Hexagonal Zr3PdAl3Si2 from first principles

Zr3PdAl3Si2 was built from Zr3PtAl3Si2 (P-62m) by replacing Pt by Pd.

Method
We optimised the atoms and lattice with plane-wave PBEsol, keeping the symmetry. For comparison we relaxed it with the hybrid HSE06 and the hybrid HSE12s+SOC.

Computing times, on virtual CPUs of a shared AMD EPYC server
Method | k-points | One run
PBEsol | 5×5×8 | 22 s on 1 CPU
r2SCAN | 5×5×8 | 27 s on 1 CPU
HSE06 | 5×5×8 | 46 s on 4 CPUs
HSE12s+SOC | 5×5×8 | 3.6 min on 12 CPUs
One run is the wall time to compute the 9-atom cell from scratch, at fixed geometry with those k-points, plus any analysis of its bands, orbitals and charges, which differs between methods.

The resistivity is only the part that phonons cause in a perfect, ordered crystal, by the Boltzmann equation with harmonic phonons and no thermal expansion. In tests, half of 74 compounds measured 1.1 to 2 times r2SCAN's value, or 1.2 to 2.1 times PBEsol's, in part from their defects. A quarter measured more, carbides often several times as much, and a few about a third less than was computed. With a mean free path under about 3 nm a real metal's resistivity begins to saturate. That is left out, and may be why PBEsol puts titanium's and vanadium's about 25% high. Vanadium's is 60% high in r2SCAN, which makes its coupling too strong. The mean over directions is the inverse of the mean conductivity, and is near a polycrystal's value. HSE06 tends to make a metal's bands too wide and its moments too large, so a GGA is often nearer to measurement. HSE12s+SOC tends to make a metal's bands too wide and its moments too large, so a GGA is often nearer to measurement. HSE12s is a refit of the screened hybrid HSE06, with more exact exchange of half the range.

Structure
The crystal is hexagonal, P-62m (No. 189), with a = 6.681 Å, c = 3.883 Å. Its sites are Al 3g (0, 0.7537, 1/2); Si 2d (1/3, 2/3, 1/2); Zr 3f (0, 0.4229, 0); Pd 1a (0, 0, 0).

Stability
At 0 K, PBEsol finds no imaginary vibration in a supercell of 108 atoms.

Properties
Method | Formation energy (eV/atom) | Volume per atom (Å³) | Resistivity from phonons at 300 K (mean over directions), in μΩ cm | Bulk modulus (GPa)
PBEsol | −0.782 | 16.68 | 117 | 142
HSE06 | −0.819 | 16.85 | n/a | 142
HSE12s+SOC | n/a | 16.82 | n/a | n/a

It has no band gap in PBEsol, and the states at the Fermi level are mainly Zr d. It has none in HSE06 or HSE12s+SOC either.